Hexagonal NaScNi4Si2 from first principles

NaScNi4Si2 was modelled from NaLaNi4Si2 (P-6m2; itself made from CaNi2Si by substitution) by replacing La by Sc.

Structure relaxed by PBEsol in the program VASP. Relaxed separately: the machine-learned potential PET-OMat-S.

Computing times, on virtual CPUs of a shared Intel Xeon server
Method | k-points | One run
PBEsol (VASP) | 11×11×4 | 63 s on 2 CPUs
PET-OMat-S | n/a | under 1 s on 1 CPU
One run is the wall time to compute the 8-atom cell from scratch, at fixed geometry with those k-points, plus any analysis of its bands, orbitals and charges, which differs between methods.

The properties listed below are for a state with no moment on Ni. The density of states is a broadened average over interpolated bands, and can be 20% or more from the value at the Fermi level itself.

The crystal is hexagonal (P-6m2). Its primitive cell in extended XYZ format, in Å:
8
Lattice="3.9071 0 0 -1.9536 3.3837 0 0 0 9.0517" pbc="T T T"
Na 1.954 1.128 4.526
Si 0 0 2.041
Si 0 0 7.01
Ni 1.954 1.128 1.542
Ni 0 2.256 2.53
Ni 0 2.256 6.522
Ni 1.954 1.128 7.51
Sc 0 2.256 0

Property | PBEsol | PET-OMat-S
Formation energy (eV/atom) | −0.456 | −0.433
Volume per atom (Å³) | 14.96 | 15.32
Bulk modulus (GPa) | n/a | 66
Density of states at E_F (states/eV per atom) | 0.58 | n/a

It has no band gap in PBEsol, and the states at the Fermi level are mainly Ni d.

At 0 K, PET-OMat-S finds no imaginary vibration in a supercell of 32 atoms.